Relaxed structures: Cs3RbBr4

In Cs3RbBr4, one Rb atom in 5 was replaced by Na, K or Ba. All runs used one cell of 40 atoms, in which the atoms and the lattice relaxed.

Cs3RbBr4 (I4/mmm), relaxed in r2SCAN:
{"group": "I4/mmm", "cell": {"a": 7.234, "c": 14.445}, "sites": [["Br", "4c", 0, 0.5, 0], ["Br", "4e", 0, 0, 0.2585], ["Cs", "2a", 0, 0, 0], ["Cs", "4d", 0, 0.5, 0.25], ["Rb", "2b", 0, 0, 0.5]]}

Cs3RbBr4 (I4/mmm), relaxed in PBEsol:
{"group": "I4/mmm", "cell": {"a": 7.122, "c": 14.221}, "sites": [["Br", "4c", 0, 0.5, 0], ["Br", "4e", 0, 0, 0.2575], ["Cs", "2a", 0, 0, 0], ["Cs", "4d", 0, 0.5, 0.25], ["Rb", "2b", 0, 0, 0.5]]}

Cs3RbBr4 (I4/mmm), relaxed in r2SCAN+D3(BJ)+SOC:
{"group": "I4/mmm", "cell": {"a": 7.174, "c": 14.328}, "sites": [["Br", "4c", 0, 0.5, 0], ["Br", "4e", 0, 0, 0.2584], ["Cs", "2a", 0, 0, 0], ["Cs", "4d", 0, 0.5, 0.25], ["Rb", "2b", 0, 0, 0.5]]}

Cs3RbBr4 (I4/mmm), relaxed in PBE0:
{"group": "I4/mmm", "cell": {"a": 7.268, "c": 14.513}, "sites": [["Br", "4c", 0, 0.5, 0], ["Br", "4e", 0, 0, 0.2581], ["Cs", "2a", 0, 0, 0], ["Cs", "4d", 0, 0.5, 0.25], ["Rb", "2b", 0, 0, 0.5]]}

Cs3RbBr4 (I4/mmm), relaxed in HSE06:
{"group": "I4/mmm", "cell": {"a": 7.272, "c": 14.522}, "sites": [["Br", "4c", 0, 0.5, 0], ["Br", "4e", 0, 0, 0.2581], ["Cs", "2a", 0, 0, 0], ["Cs", "4d", 0, 0.5, 0.25], ["Rb", "2b", 0, 0, 0.5]]}

Na substituting for Rb in Cs3RbBr4 (I4/mmm), 1 in 5, relaxed in r2SCAN:
40
Lattice="-3.6465 -10.8503 -7.1836 -10.8256 3.5787 -7.1836 10.8256 -3.5787 -7.1836" pbc="T T T"
Cs -0.041 -10.84 -17.954
Cs -3.63 -7.244 -17.959
Br -3.615 -10.815 -17.348
Br -0.209 -10.788 -14.374
Rb 3.556 -10.823 -14.374
Na -3.194 -10.398 -14.374
Br -3.597 -7.416 -14.374
Br -10.92 -7.289 -14.374
Cs -7.249 -7.325 -14.374
Br 3.601 -7.26 -14.374
Cs 0.006 -7.174 -14.374
Br -7.201 -3.688 -14.374
Rb -3.643 -3.633 -14.374
Br -0.062 -3.561 -14.374
Br -3.615 -10.815 -11.399
Br 3.573 -10.833 -10.914
Br -10.845 -3.643 -10.886
Br -3.612 -3.636 -10.924
Br 3.608 -3.597 -10.893
Cs -0.041 -10.84 -10.794
Cs -3.63 -7.244 -10.789
Cs 3.597 -7.209 -10.78
Cs -7.228 -3.63 -10.784
Br -7.252 -7.254 -10.65
Br -0.019 -7.222 -10.678
Cs -0.003 -3.575 -10.717
Br -7.217 -0.018 -10.671
Cs -3.578 -0.021 -10.724
Br 7.213 -7.215 -10.64
Br -3.67 -7.282 -7.19
Rb -0.004 -7.3 -7.19
Br 0.004 -3.876 -7.19
Cs -3.575 -3.61 -7.19
Cs 3.567 -3.604 -7.19
Br 7.22 -3.585 -7.19
Cs 10.799 -3.574 -7.19
Rb -7.29 -0.055 -7.19
Br -3.861 -0.033 -7.19
Cs -0.003 -3.575 -3.663
Cs -3.578 -0.021 -3.656

Na substituting for Rb in Cs3RbBr4 (I4/mmm), 1 in 5, relaxed in PBEsol:
40
Lattice="-3.5775 -10.6751 -7.0733 -10.6592 3.534 -7.0733 10.6592 -3.534 -7.0733" pbc="T T T"
Cs -0.03 -10.669 -17.678
Cs -3.566 -7.127 -17.682
Br -3.551 -10.647 -17.137
Rb 3.518 -10.657 -14.153
Br -0.195 -10.628 -14.153
Na -3.176 -10.276 -14.153
Br -3.542 -7.298 -14.153
Br -10.736 -7.155 -14.153
Cs -7.13 -7.193 -14.153
Cs 0.005 -7.071 -14.153
Br 3.549 -7.146 -14.153
Br -7.084 -3.615 -14.153
Rb -3.577 -3.567 -14.153
Br -0.05 -3.51 -14.153
Br -3.551 -10.647 -11.17
Br 3.528 -10.665 -10.734
Br -10.671 -3.574 -10.71
Br -3.553 -3.576 -10.743
Br 3.557 -3.545 -10.715
Cs -0.03 -10.669 -10.628
Cs -3.566 -7.127 -10.625
Cs 3.548 -7.101 -10.615
Cs -7.111 -3.567 -10.618
Cs 0.002 -3.524 -10.558
Cs -3.525 -0.016 -10.564
Br -7.131 -7.131 -10.499
Br -0.011 -7.108 -10.524
Br 7.107 -7.11 -10.49
Br -7.103 -0.011 -10.518
Br -3.601 -7.162 -7.08
Rb 0.002 -7.165 -7.08
Br 0.008 -3.773 -7.08
Cs 3.52 -3.552 -7.08
Cs -3.518 -3.55 -7.08
Br 7.115 -3.535 -7.08
Cs 10.639 -3.531 -7.08
Rb -7.158 -0.042 -7.08
Br -3.762 -0.025 -7.08
Cs 0.002 -3.524 -3.602
Cs -3.525 -0.016 -3.596

Na substituting for Rb in Cs3RbBr4 (I4/mmm), 1 in 5, relaxed in r2SCAN+D3(BJ)+SOC:
40
Lattice="-3.5994 -10.7458 -7.1265 -10.7315 3.5597 -7.1265 10.7315 -3.5597 -7.1265" pbc="T T T"
Cs -0.034 -10.734 -17.812
Cs -3.595 -7.182 -17.815
Br -3.576 -10.722 -17.242
Br -0.219 -10.702 -14.26
Rb 3.52 -10.731 -14.26
Na -3.23 -10.379 -14.26
Br -3.569 -7.371 -14.26
Br -10.8 -7.194 -14.26
Cs -7.175 -7.233 -14.26
Cs 0.002 -7.124 -14.26
Br -7.137 -3.631 -14.26
Rb -3.599 -3.618 -14.26
Br -0.04 -3.54 -14.26
Br -3.576 -10.722 -11.277
Br 3.547 -10.736 -10.828
Br -10.744 -3.588 -10.804
Br -3.575 -3.606 -10.837
Br 3.591 -3.565 -10.812
Cs -0.034 -10.734 -10.707
Cs -3.595 -7.182 -10.704
Cs 3.573 -7.146 -10.695
Cs -7.159 -3.586 -10.697
Cs -3.54 -0.019 -10.65
Br -7.185 -7.177 -10.564
Br 7.157 -7.166 -10.556
Br -0.013 -7.147 -10.588
Cs 0.007 -3.541 -10.646
Br -7.141 -0.006 -10.581
Br -3.627 -7.204 -7.133
Rb 0.001 -7.194 -7.133
Br 0.014 -3.751 -7.133
Br -7.156 -3.631 -7.133
Cs -3.538 -3.573 -7.133
Cs 3.552 -3.569 -7.133
Br 7.164 -3.57 -7.133
Cs 10.713 -3.557 -7.133
Rb -7.187 -0.04 -7.133
Br -3.74 -0.022 -7.133
Cs 0.007 -3.541 -3.621
Cs -3.54 -0.019 -3.616

Na substituting for Rb in Cs3RbBr4 (I4/mmm), 1 in 5, relaxed in PBE0:
40
Lattice="-3.6614 -10.9069 -7.2143 -10.8848 3.6025 -7.2143 10.8848 -3.6025 -7.2143" pbc="T T T"
Cs -0.038 -10.901 -18.027
Cs -3.644 -7.281 -18.032
Br -3.63 -10.871 -17.422
Rb 3.6 -10.881 -14.435
Br -0.209 -10.844 -14.435
Na -3.178 -10.425 -14.435
Br -3.609 -7.459 -14.435
Cs -7.286 -7.366 -14.435
Br -10.984 -7.312 -14.435
Br 3.618 -7.304 -14.435
Cs 0.011 -7.209 -14.435
Br -7.224 -3.709 -14.435
Rb -3.655 -3.627 -14.435
Br -0.057 -3.573 -14.435
Br -3.63 -10.871 -11.449
Br 3.597 -10.895 -10.954
Br -3.63 -3.653 -10.966
Br -10.9 -3.665 -10.923
Br 3.62 -3.619 -10.928
Cs -0.038 -10.901 -10.844
Cs -3.644 -7.281 -10.839
Cs 3.619 -7.252 -10.826
Cs -7.266 -3.65 -10.831
Cs -0.004 -3.6 -10.753
Cs -3.605 -0.018 -10.761
Br -7.288 -7.292 -10.702
Br -0.015 -7.268 -10.733
Br 7.255 -7.255 -10.691
Br -7.265 -0.017 -10.728
Br -3.687 -7.331 -7.221
Rb 0.002 -7.339 -7.221
Br 0.001 -3.919 -7.221
Cs -3.594 -3.626 -7.221
Cs 3.582 -3.629 -7.221
Br 7.268 -3.599 -7.221
Cs 10.859 -3.599 -7.221
Rb -7.329 -0.047 -7.221
Br -3.906 -0.032 -7.221
Cs -0.004 -3.6 -3.689
Cs -3.605 -0.018 -3.681

Na substituting for Rb in Cs3RbBr4 (I4/mmm), 1 in 5, relaxed in HSE06:
40
Lattice="-3.6636 -10.9131 -7.2185 -10.8909 3.6044 -7.2185 10.8909 -3.6044 -7.2185" pbc="T T T"
Cs -0.038 -10.908 -18.037
Cs -3.646 -7.285 -18.043
Br -3.632 -10.877 -17.432
Rb 3.602 -10.888 -14.444
Br -0.208 -10.849 -14.444
Na -3.178 -10.429 -14.444
Br -3.611 -7.463 -14.444
Cs -7.29 -7.37 -14.444
Br -10.991 -7.317 -14.444
Br 3.62 -7.308 -14.444
Cs 0.012 -7.213 -14.444
Br -7.228 -3.712 -14.444
Rb -3.658 -3.629 -14.444
Br -0.057 -3.575 -14.444
Br -3.632 -10.877 -11.456
Br 3.599 -10.901 -10.961
Br -3.632 -3.655 -10.972
Cs -0.038 -10.908 -10.85
Br -10.906 -3.668 -10.93
Br 3.622 -3.622 -10.935
Cs -3.646 -7.285 -10.845
Cs 3.621 -7.256 -10.832
Cs -7.27 -3.652 -10.837
Cs -0.005 -3.602 -10.758
Cs -3.607 -0.018 -10.767
Br -7.292 -7.297 -10.708
Br -0.015 -7.272 -10.739
Br 7.259 -7.259 -10.697
Br -7.269 -0.017 -10.734
Br -3.689 -7.336 -7.225
Rb 0.001 -7.343 -7.225
Br 0 -3.923 -7.225
Cs -3.596 -3.628 -7.225
Cs 3.584 -3.631 -7.225
Br 7.272 -3.601 -7.225
Cs 10.865 -3.601 -7.225
Rb -7.334 -0.047 -7.225
Br -3.91 -0.032 -7.225
Cs -0.005 -3.602 -3.692
Cs -3.607 -0.018 -3.683

K substituting for Rb in Cs3RbBr4 (I4/mmm), 1 in 5, relaxed in r2SCAN:
{"group": "I4/m", "cell": {"a": 16.153, "c": 14.42}, "sites": [["Br", "4c", 0, 0.5, 0], ["Br", "4e", 0, 0, 0.2645], ["Br", "8h", 0.0977, 0.1959, 0.5], ["Br", "8h", 0.0997, 0.1998, 0], ["Br", "16i", 0.1006, 0.6998, 0.2411], ["Cs", "2a", 0, 0, 0], ["Cs", "4d", 0, 0.5, 0.25], ["Cs", "8h", 0.1002, 0.7006, 0.5], ["Cs", "16i", 0.0994, 0.1995, 0.2505], ["K", "2b", 0, 0, 0.5], ["Rb", "8h", 0.101, 0.6994, 0]]}

K substituting for Rb in Cs3RbBr4 (I4/mmm), 1 in 5, relaxed in PBEsol:
{"group": "I4/m", "cell": {"a": 15.902, "c": 14.192}, "sites": [["Br", "4c", 0, 0.5, 0], ["Br", "4e", 0, 0, 0.263], ["Br", "8h", 0.0979, 0.1962, 0.5], ["Br", "8h", 0.0998, 0.1998, 0], ["Br", "16i", 0.1005, 0.6998, 0.2421], ["Cs", "2a", 0, 0, 0], ["Cs", "4d", 0, 0.5, 0.25], ["Cs", "8h", 0.1001, 0.7006, 0.5], ["Cs", "16i", 0.0995, 0.1995, 0.2505], ["K", "2b", 0, 0, 0.5], ["Rb", "8h", 0.1009, 0.6995, 0]]}

K substituting for Rb in Cs3RbBr4 (I4/mmm), 1 in 5, relaxed in r2SCAN+D3(BJ)+SOC:
{"group": "I4/m", "cell": {"a": 16.018, "c": 14.303}, "sites": [["Br", "4c", 0, 0.5, 0], ["Br", "4e", 0, 0, 0.2644], ["Br", "8h", 0.0976, 0.1956, 0.5], ["Br", "8h", 0.0995, 0.1999, 0], ["Br", "16i", 0.1006, 0.6998, 0.2412], ["Cs", "2a", 0, 0, 0], ["Cs", "4d", 0, 0.5, 0.25], ["Cs", "8h", 0.1001, 0.7005, 0.5], ["Cs", "16i", 0.0994, 0.1995, 0.2504], ["K", "2b", 0, 0, 0.5], ["Rb", "8h", 0.1013, 0.6994, 0]]}

K substituting for Rb in Cs3RbBr4 (I4/mmm), 1 in 5, relaxed in PBE0:
{"group": "I4/m", "cell": {"a": 16.229, "c": 14.486}, "sites": [["Br", "4c", 0, 0.5, 0], ["Br", "4e", 0, 0, 0.2638], ["Br", "8h", 0.0979, 0.1963, 0.5], ["Br", "8h", 0.0999, 0.1996, 0], ["Br", "16i", 0.1005, 0.6998, 0.2414], ["Cs", "2a", 0, 0, 0], ["Cs", "4d", 0, 0.5, 0.25], ["Cs", "8h", 0.1002, 0.7006, 0.5], ["Cs", "16i", 0.0995, 0.1995, 0.2506], ["K", "2b", 0, 0, 0.5], ["Rb", "8h", 0.1006, 0.6995, 0]]}

K substituting for Rb in Cs3RbBr4 (I4/mmm), 1 in 5, relaxed in HSE06:
{"group": "I4/m", "cell": {"a": 16.238, "c": 14.495}, "sites": [["Br", "4c", 0, 0.5, 0], ["Br", "4e", 0, 0, 0.2639], ["Br", "8h", 0.0979, 0.1963, 0.5], ["Br", "8h", 0.0999, 0.1996, 0], ["Br", "16i", 0.1005, 0.6998, 0.2414], ["Cs", "2a", 0, 0, 0], ["Cs", "4d", 0, 0.5, 0.25], ["Cs", "8h", 0.1002, 0.7006, 0.5], ["Cs", "16i", 0.0995, 0.1995, 0.2506], ["K", "2b", 0, 0, 0.5], ["Rb", "8h", 0.1006, 0.6995, 0]]}

Ba substituting for Rb in Cs3RbBr4 (I4/mmm), 1 in 5, relaxed in r2SCAN:
{"group": "I4/m", "cell": {"a": 16.275, "c": 14.51}, "sites": [["Ba", "2b", 0, 0, 0.5], ["Br", "4c", 0, 0.5, 0], ["Br", "4e", 0, 0, 0.2745], ["Br", "8h", 0.09, 0.1802, 0.5], ["Br", "8h", 0.1023, 0.198, 0], ["Br", "16i", 0.0995, 0.7004, 0.2413], ["Cs", "2a", 0, 0, 0], ["Cs", "4d", 0, 0.5, 0.25], ["Cs", "8h", 0.1005, 0.6985, 0.5], ["Cs", "16i", 0.1011, 0.2014, 0.249], ["Rb", "8h", 0.0946, 0.7019, 0]]}

Ba substituting for Rb in Cs3RbBr4 (I4/mmm), 1 in 5, relaxed in PBEsol:
{"group": "I4/m", "cell": {"a": 16.015, "c": 14.276}, "sites": [["Ba", "2b", 0, 0, 0.5], ["Br", "4c", 0, 0.5, 0], ["Br", "4e", 0, 0, 0.2739], ["Br", "8h", 0.09, 0.1802, 0.5], ["Br", "8h", 0.1028, 0.1978, 0], ["Br", "16i", 0.0994, 0.7003, 0.2421], ["Cs", "2a", 0, 0, 0], ["Cs", "4d", 0, 0.5, 0.25], ["Cs", "8h", 0.1004, 0.6987, 0.5], ["Cs", "16i", 0.1012, 0.2013, 0.2491], ["Rb", "8h", 0.0935, 0.7021, 0]]}

Ba substituting for Rb in Cs3RbBr4 (I4/mmm), 1 in 5, relaxed in r2SCAN+D3(BJ)+SOC:
{"group": "I4/m", "cell": {"a": 16.044, "c": 14.318}, "sites": [["Ba", "2b", 0, 0, 0.5], ["Br", "4c", 0, 0.5, 0], ["Br", "4e", 0, 0, 0.2714], ["Br", "8h", 0.0919, 0.1842, 0.5], ["Br", "8h", 0.1009, 0.1988, 0], ["Br", "16i", 0.1, 0.7003, 0.2413], ["Cs", "2a", 0, 0, 0], ["Cs", "4d", 0, 0.5, 0.25], ["Cs", "8h", 0.1006, 0.6988, 0.5], ["Cs", "16i", 0.1004, 0.2009, 0.249], ["Rb", "8h", 0.0982, 0.7005, 0]]}

Ba substituting for Rb in Cs3RbBr4 (I4/mmm), 1 in 5, relaxed in HSE06:
{"group": "I4/m", "cell": {"a": 16.374, "c": 14.586}, "sites": [["Ba", "2b", 0, 0, 0.5], ["Br", "4c", 0, 0.5, 0], ["Br", "4e", 0, 0, 0.2756], ["Br", "8h", 0.0892, 0.1787, 0.5], ["Br", "8h", 0.1028, 0.1977, 0], ["Br", "16i", 0.0994, 0.7003, 0.2413], ["Cs", "2a", 0, 0, 0], ["Cs", "4d", 0, 0.5, 0.25], ["Cs", "8h", 0.1003, 0.6988, 0.5], ["Cs", "16i", 0.1013, 0.2014, 0.2493], ["Rb", "8h", 0.0921, 0.7028, 0]]}
